Relaxed structures: Li2SiO3

In Li2SiO3, one Si atom in 6 was replaced by B, Al or Ge. All runs used one cell of 36 atoms, in which the atoms and the lattice relaxed.

B substituting for Si in Li2SiO3 (Cmc21), 1 in 6, spin-polarized, relaxed in r2SCAN (VASP):
36
Lattice="0 -5.3586 4.6113 4.6142 2.6761 4.6077 -4.6142 2.6761 4.6077" pbc="T T T"
Si 0 0.873 2.238
O 0 -0.653 2.95
Si 0 -0.936 4.596
Li -1.579 1.841 4.589
Li 1.579 1.841 4.589
O -1.363 -1.663 4.991
O 1.363 -1.663 4.991
O -3.506 1.058 4.962
O 3.506 1.058 4.962
O 0 -4.784 5.207
O 0 0.62 5.245
Li -1.608 -1.86 6.897
Li 1.608 -1.86 6.897
Li -3.075 0.871 6.903
Si 0 0.91 6.898
Li 3.075 0.871 6.903
Li -1.542 3.534 6.94
Li 1.542 3.534 6.94
O -1.349 -3.731 7.285
O 1.349 -3.731 7.285
O -3.258 -0.983 7.275
O 3.258 -0.983 7.275
O -1.361 1.653 7.27
O 1.361 1.653 7.27
O 0 -0.632 7.567
Li -3.024 -0.873 9.205
Si 0 -0.94 9.217
Li 3.024 -0.873 9.205
Li -1.545 1.824 9.206
Li 1.545 1.824 9.206
B 0 4.552 9.152
O -1.35 -1.693 9.603
O 1.35 -1.693 9.603
O 0 0.596 9.894
Si 0 0.913 11.559
O 0 -0.595 12.265

B substituting for Si in Li2SiO3 (Cmc21), 1 in 6, spin-polarized, relaxed in PBEsol (Quantum ESPRESSO):
36
Lattice="0 -5.3745 4.6132 4.6337 2.6871 4.6131 -4.6337 2.6871 4.6131" pbc="T T T"
Si 0 0.871 2.24
O 0 -0.663 2.948
Si 0 -0.934 4.605
Li -1.602 1.852 4.586
Li 1.602 1.852 4.586
O -1.37 -1.663 4.999
O 1.37 -1.663 4.999
O -3.513 1.068 4.963
O 3.513 1.068 4.963
O 0 -4.806 5.203
O 0 0.634 5.244
Li -1.613 -1.863 6.91
Li 1.613 -1.863 6.91
Li -3.083 0.874 6.906
Si 0 0.918 6.907
Li 3.083 0.874 6.906
Li -1.549 3.549 6.95
Li 1.549 3.549 6.95
O -1.355 -3.743 7.284
O 1.355 -3.743 7.284
O -3.271 -0.985 7.283
O 3.271 -0.985 7.283
O -1.369 1.662 7.28
O 1.369 1.662 7.28
O 0 -0.637 7.566
Li -3.041 -0.863 9.221
Si 0 -0.939 9.227
Li 3.041 -0.863 9.221
Li -1.559 1.844 9.219
Li 1.559 1.844 9.219
B 0 4.559 9.169
O -1.359 -1.695 9.609
O 1.359 -1.695 9.609
O 0 0.606 9.9
Si 0 0.917 11.575
O 0 -0.602 12.277

Al substituting for Si in Li2SiO3 (Cmc21), 1 in 6, spin-polarized, relaxed in r2SCAN (VASP):
36
Lattice="0 -5.3884 4.6888 4.6534 2.7046 4.7007 -4.6534 2.7046 4.7007" pbc="T T T"
Si 0 0.963 2.366
O 0 -0.597 3.031
Si 0 -0.923 4.679
Li -1.553 1.862 4.726
Li 1.553 1.862 4.726
O -1.353 -1.679 5.065
O 1.353 -1.679 5.065
O -3.288 0.921 5.152
O 3.288 0.921 5.152
O 0 -4.646 5.412
O 0 0.615 5.38
Li -1.624 -1.849 7.017
Li 1.624 -1.849 7.017
Si 0 0.931 7.032
Li -1.594 3.582 7.015
Li 1.594 3.582 7.015
Li -3.032 0.85 7.066
Li 3.032 0.85 7.066
O -3.303 -1.015 7.402
O 3.303 -1.015 7.402
O -1.354 1.692 7.403
O 1.354 1.692 7.403
O -1.362 -3.7 7.498
O 1.362 -3.7 7.498
O 0 -0.607 7.715
Li -1.624 1.818 9.335
Li 1.624 1.818 9.335
Si 0 -0.901 9.374
Li -3.073 -0.839 9.355
Li 3.073 -0.839 9.355
Al 0 4.561 9.359
O -1.36 -1.647 9.764
O 1.36 -1.647 9.764
O 0 0.66 10.015
Si 0 0.938 11.682
O 0 -0.601 12.304

Al substituting for Si in Li2SiO3 (Cmc21), 1 in 6, spin-polarized, relaxed in PBEsol (Quantum ESPRESSO):
36
Lattice="0 -5.3999 4.68 4.6931 2.7118 4.6935 -4.6931 2.7118 4.6935" pbc="T T T"
Si 0 0.967 2.35
O 0 -0.602 3.015
Si 0 -0.922 4.673
Li -1.595 1.864 4.72
Li 1.595 1.864 4.72
O -1.359 -1.686 5.053
O 1.359 -1.686 5.053
O -3.256 0.949 5.12
O 3.256 0.949 5.12
O 0 -4.663 5.386
O 0 0.625 5.368
Li -1.633 -1.85 7.001
Li 1.633 -1.85 7.001
Li -3.052 0.861 7.035
Si 0 0.934 7.028
Li 3.052 0.861 7.035
Li -1.616 3.588 7.023
Li 1.616 3.588 7.023
O -3.333 -1.019 7.381
O 3.333 -1.019 7.381
O -1.36 1.699 7.407
O 1.36 1.699 7.407
O -1.367 -3.699 7.467
O 1.367 -3.699 7.467
O 0 -0.618 7.695
Li -3.101 -0.845 9.347
Li 3.101 -0.845 9.347
Si 0 -0.905 9.366
Li -1.649 1.845 9.351
Li 1.649 1.845 9.351
Al 0 4.52 9.372
O -1.371 -1.648 9.751
O 1.371 -1.648 9.751
O 0 0.669 9.994
Si 0 0.931 11.669
O 0 -0.613 12.286

Ge substituting for Si in Li2SiO3 (Cmc21), 1 in 6, relaxed in r2SCAN (VASP):
36
Lattice="0 -5.3678 4.6917 4.6929 2.686 4.6941 -4.6929 2.686 4.6941" pbc="T T T"
Si 0 0.957 2.358
O 0 -0.597 3.025
Si 0 -0.913 4.682
Li -1.599 1.857 4.665
Li 1.599 1.857 4.665
O -1.356 -1.666 5.064
O 1.356 -1.666 5.064
O -3.22 0.966 5.137
O 3.22 0.966 5.137
O 0 -4.655 5.389
O 0 0.625 5.38
Li -1.644 -1.841 7.001
Li 1.644 -1.841 7.001
Si 0 0.933 7.036
Li -1.648 3.53 6.976
Li 1.648 3.53 6.976
Li -3.036 0.83 7.059
Li 3.036 0.83 7.059
O -1.365 -3.683 7.446
O 1.365 -3.683 7.446
O -3.335 -1.037 7.427
O 3.335 -1.037 7.427
O -1.356 1.678 7.434
O 1.356 1.678 7.434
O 0 -0.611 7.713
Si 0 -0.908 9.369
Li -3.073 -0.841 9.351
Li 3.073 -0.841 9.351
Li -1.653 1.819 9.356
Li 1.653 1.819 9.356
Ge 0 4.408 9.398
O -1.363 -1.646 9.756
O 1.363 -1.646 9.756
O 0 0.642 10.042
Si 0 0.918 11.704
O 0 -0.656 12.309

Ge substituting for Si in Li2SiO3 (Cmc21), 1 in 6, relaxed in PBEsol (Quantum ESPRESSO):
36
Lattice="0 -5.3909 4.6991 4.7087 2.6979 4.7019 -4.7087 2.6979 4.7019" pbc="T T T"
Si 0 0.961 2.365
O 0 -0.605 3.023
Si 0 -0.917 4.69
Li -1.604 1.867 4.68
Li 1.604 1.867 4.68
O -1.363 -1.672 5.071
O 1.363 -1.672 5.071
O -3.231 0.971 5.14
O 3.231 0.971 5.14
O 0 -4.668 5.393
O 0 0.632 5.383
Li -1.64 -1.848 7.017
Li 1.64 -1.848 7.017
Si 0 0.935 7.049
Li -1.651 3.544 6.996
Li 1.651 3.544 6.996
Li -3.046 0.827 7.065
Li 3.046 0.827 7.065
O -3.343 -1.042 7.438
O 3.343 -1.042 7.438
O -1.363 1.684 7.443
O 1.363 1.684 7.443
O -1.372 -3.698 7.459
O 1.372 -3.698 7.459
O 0 -0.619 7.721
Si 0 -0.911 9.39
Li -3.086 -0.841 9.367
Li 3.086 -0.841 9.367
Li -1.656 1.828 9.368
Li 1.656 1.828 9.368
Ge 0 4.432 9.417
O -1.371 -1.652 9.774
O 1.371 -1.652 9.774
O 0 0.651 10.053
Si 0 0.922 11.726
O 0 -0.662 12.325
